Relaxed structures: Ba2PbF6

In Ba2PbF6, every Pb atom was replaced by Ca, Sr, Cd or Sn. Each began in the structure of Ba2PbF6, and the atoms and the lattice relaxed within its symmetry.

Ba2PbF6 (Immm), relaxed in MS0 (VASP):
{"group": "Immm", "cell": {"a": 4.328, "b": 6.105, "c": 12.925}, "sites": [["Ba", "4i", 0, 0, 0.3348], ["F", "4h", 0, 0.2613, 0.5], ["F", "8l", 0, 0.245, 0.1624], ["Pb", "2a", 0, 0, 0]]}

Ba2PbF6 (Immm), relaxed in WC (SIESTA):
{"group": "Immm", "cell": {"a": 4.309, "b": 6.084, "c": 12.879}, "sites": [["Ba", "4i", 0, 0, 0.3346], ["F", "4h", 0, 0.2605, 0.5], ["F", "8l", 0, 0.2455, 0.1629], ["Pb", "2a", 0, 0, 0]]}

Ba2CaF6 (Immm), relaxed in r2SCAN+rVV10 (our DFT code):
{"group": "Immm", "cell": {"a": 4.192, "b": 5.97, "c": 12.437}, "sites": [["Ba", "4i", 0, 0, 0.3367], ["Ca", "2a", 0, 0, 0], ["F", "4h", 0, 0.2786, 0.5], ["F", "8l", 0, 0.2343, 0.1537]]}

Ba2CaF6 (Immm), relaxed in MS0 (VASP):
{"group": "Immm", "cell": {"a": 4.221, "b": 6.0, "c": 12.538}, "sites": [["Ba", "4i", 0, 0, 0.3367], ["Ca", "2a", 0, 0, 0], ["F", "4h", 0, 0.2769, 0.5], ["F", "8l", 0, 0.2353, 0.1542]]}

Ba2CaF6 (Immm), relaxed in WC (SIESTA):
{"group": "Immm", "cell": {"a": 4.207, "b": 5.967, "c": 12.464}, "sites": [["Ba", "4i", 0, 0, 0.3366], ["Ca", "2a", 0, 0, 0], ["F", "4h", 0, 0.2768, 0.5], ["F", "8l", 0, 0.2353, 0.1543]]}

Ba2SrF6 (Immm), relaxed in r2SCAN (our DFT code):
{"group": "Immm", "cell": {"a": 4.285, "b": 6.078, "c": 12.826}, "sites": [["Ba", "4i", 0, 0, 0.3352], ["F", "4h", 0, 0.2662, 0.5], ["F", "8l", 0, 0.2416, 0.1601], ["Sr", "2a", 0, 0, 0]]}

Ba2SrF6 (Immm), relaxed in PBEsol (our DFT code):
{"group": "Immm", "cell": {"a": 4.252, "b": 6.026, "c": 12.726}, "sites": [["Ba", "4i", 0, 0, 0.3352], ["F", "4h", 0, 0.2652, 0.5], ["F", "8l", 0, 0.2421, 0.1604], ["Sr", "2a", 0, 0, 0]]}

Ba2SrF6 (Immm), relaxed in r2SCAN+rVV10 (our DFT code):
{"group": "Immm", "cell": {"a": 4.263, "b": 6.05, "c": 12.762}, "sites": [["Ba", "4i", 0, 0, 0.3352], ["F", "4h", 0, 0.2666, 0.5], ["F", "8l", 0, 0.2414, 0.1601], ["Sr", "2a", 0, 0, 0]]}

Ba2SrF6 (Immm), relaxed in MS0 (VASP):
{"group": "Immm", "cell": {"a": 4.294, "b": 6.086, "c": 12.856}, "sites": [["Ba", "4i", 0, 0, 0.3352], ["F", "4h", 0, 0.265, 0.5], ["F", "8l", 0, 0.2423, 0.1605], ["Sr", "2a", 0, 0, 0]]}

Ba2SrF6 (Immm), relaxed in WC (SIESTA):
{"group": "Immm", "cell": {"a": 4.272, "b": 6.049, "c": 12.779}, "sites": [["Ba", "4i", 0, 0, 0.3351], ["F", "4h", 0, 0.2652, 0.5], ["F", "8l", 0, 0.2421, 0.1605], ["Sr", "2a", 0, 0, 0]]}

Ba2CdF6 (Immm), unstable to distortion according to a learned potential, relaxed in PBEsol (our DFT code):
{"group": "Immm", "cell": {"a": 4.196, "b": 5.919, "c": 12.338}, "sites": [["Ba", "4i", 0, 0, 0.3373], ["Cd", "2a", 0, 0, 0], ["F", "4h", 0, 0.2778, 0.5], ["F", "8l", 0, 0.2343, 0.1528]]}

Ba2CdF6 (Immm), unstable to distortion according to a learned potential, relaxed in r2SCAN+rVV10 (our DFT code):
{"group": "Immm", "cell": {"a": 4.191, "b": 5.944, "c": 12.344}, "sites": [["Ba", "4i", 0, 0, 0.3373], ["Cd", "2a", 0, 0, 0], ["F", "4h", 0, 0.2805, 0.5], ["F", "8l", 0, 0.2329, 0.1521]]}

Ba2CdF6 (Immm), unstable to distortion according to a learned potential, relaxed in MS0 (VASP):
{"group": "Immm", "cell": {"a": 4.235, "b": 5.972, "c": 12.445}, "sites": [["Ba", "4i", 0, 0, 0.3373], ["Cd", "2a", 0, 0, 0], ["F", "4h", 0, 0.2778, 0.5], ["F", "8l", 0, 0.2344, 0.1527]]}

Ba2CdF6 (Immm), unstable to distortion according to a learned potential, relaxed in WC (SIESTA):
{"group": "Immm", "cell": {"a": 4.209, "b": 5.943, "c": 12.384}, "sites": [["Ba", "4i", 0, 0, 0.3372], ["Cd", "2a", 0, 0, 0], ["F", "4h", 0, 0.2785, 0.5], ["F", "8l", 0, 0.2344, 0.1532]]}

Ba2SnF6 (Immm), unstable to distortion according to a learned potential, relaxed in PBEsol (our DFT code):
{"group": "Immm", "cell": {"a": 4.278, "b": 6.022, "c": 12.727}, "sites": [["Ba", "4i", 0, 0, 0.3353], ["F", "4h", 0, 0.2649, 0.5], ["F", "8l", 0, 0.2433, 0.1609], ["Sn", "2a", 0, 0, 0]]}

Ba2SnF6 (Immm), unstable to distortion according to a learned potential, relaxed in r2SCAN+rVV10 (our DFT code):
{"group": "Immm", "cell": {"a": 4.288, "b": 6.04, "c": 12.755}, "sites": [["Ba", "4i", 0, 0, 0.3353], ["F", "4h", 0, 0.2665, 0.5], ["F", "8l", 0, 0.2424, 0.1604], ["Sn", "2a", 0, 0, 0]]}

Ba2SnF6 (Immm), unstable to distortion according to a learned potential, relaxed in MS0 (VASP):
{"group": "Immm", "cell": {"a": 4.313, "b": 6.068, "c": 12.817}, "sites": [["Ba", "4i", 0, 0, 0.3354], ["F", "4h", 0, 0.2659, 0.5], ["F", "8l", 0, 0.2427, 0.1604], ["Sn", "2a", 0, 0, 0]]}

Ba2SnF6 (Immm), unstable to distortion according to a learned potential, relaxed in WC (SIESTA):
{"group": "Immm", "cell": {"a": 4.294, "b": 6.048, "c": 12.774}, "sites": [["Ba", "4i", 0, 0, 0.3352], ["F", "4h", 0, 0.2651, 0.5], ["F", "8l", 0, 0.2433, 0.161], ["Sn", "2a", 0, 0, 0]]}

Ba2CaF6 (Immm), held on the lattice of Ba2PbF6, relaxed in r2SCAN (our DFT code):
{"group": "Immm", "cell": {"a": 4.324, "b": 6.103, "c": 12.916}, "sites": [["Ba", "4i", 0, 0, 0.3374], ["Ca", "2a", 0, 0, 0], ["F", "4h", 0, 0.274, 0.5], ["F", "8l", 0, 0.2351, 0.1535]]}

Ba2CaF6 (Immm), held on the lattice of Ba2PbF6, relaxed in PBEsol (our DFT code):
{"group": "Immm", "cell": {"a": 4.292, "b": 6.056, "c": 12.823}, "sites": [["Ba", "4i", 0, 0, 0.3373], ["Ca", "2a", 0, 0, 0], ["F", "4h", 0, 0.2725, 0.5], ["F", "8l", 0, 0.236, 0.1541]]}

Ba2CaF6 (Immm), held on the lattice of Ba2PbF6, relaxed in r2SCAN+rVV10 (our DFT code):
{"group": "Immm", "cell": {"a": 4.302, "b": 6.072, "c": 12.85}, "sites": [["Ba", "4i", 0, 0, 0.3372], ["Ca", "2a", 0, 0, 0], ["F", "4h", 0, 0.2747, 0.5], ["F", "8l", 0, 0.2349, 0.1536]]}

Ba2CaF6 (Immm), held on the lattice of Ba2PbF6, relaxed in MS0 (VASP):
{"group": "Immm", "cell": {"a": 4.328, "b": 6.105, "c": 12.925}, "sites": [["Ba", "4i", 0, 0, 0.3373], ["Ca", "2a", 0, 0, 0], ["F", "4h", 0, 0.2734, 0.5], ["F", "8l", 0, 0.2359, 0.1539]]}

Ba2CaF6 (Immm), held on the lattice of Ba2PbF6, relaxed in WC (SIESTA):
{"group": "Immm", "cell": {"a": 4.309, "b": 6.084, "c": 12.879}, "sites": [["Ba", "4i", 0, 0, 0.3372], ["Ca", "2a", 0, 0, 0], ["F", "4h", 0, 0.2726, 0.5], ["F", "8l", 0, 0.2358, 0.1542]]}
